Crystal record: Ti2TaNbNi2Al10 (I4/mmm)

This crystal was built from TiTaRuAl5 (P4/mmm; itself made from TiTaAl6 by substitution) by replacing 50% of the Ta by Nb in an ordered pattern, then replacing Ru by Ni.

The geometry is from r2SCAN (our DFT code, 500 eV cutoff) under symmetry constraints. Single-point runs followed with PBEsol+SOC (VASP). Values from the hybrid HISS (our DFT code) and PBEsol (our DFT code) follow a separate relaxation.

Computing times, on virtual CPUs of a shared AMD EPYC server
Method | k-points | One run
r2SCAN (our DFT code) | 6×6×6 | 2 min on 1 CPU
PBEsol (our DFT code) | 6×6×6 | 68 s on 1 CPU
PBEsol+SOC (VASP) | 6×6×6 | not given
r2SCAN (our DFT code, second run) | 6×6×6 | 79 s on 1 CPU
HISS (our DFT code) | 6×6×6 | 77 s on 16 CPUs
One run is the wall time to compute the 16-atom cell from scratch, at fixed geometry with those k-points, plus any analysis of its bands, orbitals and charges, which differs between methods.

r2SCAN tends to overstate a metal's moments. HISS tends to make a metal's bands too wide and its moments too large, so a GGA is often nearer to measurement. HISS is a doubly range-separated hybrid on PBE, with exact exchange only at middle range. The density of states is a broadened average over interpolated bands, and can be 20% or more from the value at the Fermi level itself. The spins were started parallel, and another order may lie lower.

Tetragonal, I4/mmm (No. 139), with a = 5.362 Å, c = 16.857 Å
Al 4c (0, 1/2, 0), 16m (0.250, 0.250, 0.1306)
Ti 4d (0, 1/2, 1/4)
Ni 4e (0, 0, 0.2495)
Nb 2a (0, 0, 0)
Ta 2b (0, 0, 1/2)

At 0 K, PBEsol finds no imaginary vibration at the zone centre, though the machine-learned potential MACE-MPA-0 finds it unstable, with imaginary vibration in a supercell of 64 atoms (down to 42i cm⁻¹).

Formation energy (eV/atom): r2SCAN gives −0.311, PBEsol gives −0.279
Spin moment per atom (μB): r2SCAN gives 0.18, HISS gives 0.44, PBEsol gives 0.11, PBEsol+SOC gives 0.11
Volume per atom (Å³): r2SCAN gives 15.15, PBEsol gives 15.01
Bulk modulus (GPa): r2SCAN gives 132, PBEsol gives 131
Density of states within 0.4 eV of E_F (states/eV per atom): r2SCAN gives 0.64, HISS gives 0.31, PBEsol gives 0.78, PBEsol+SOC gives 0.78
Shear modulus (GPa): r2SCAN gives 82, PBEsol gives 75

It has no band gap in r2SCAN. It has none in HISS either.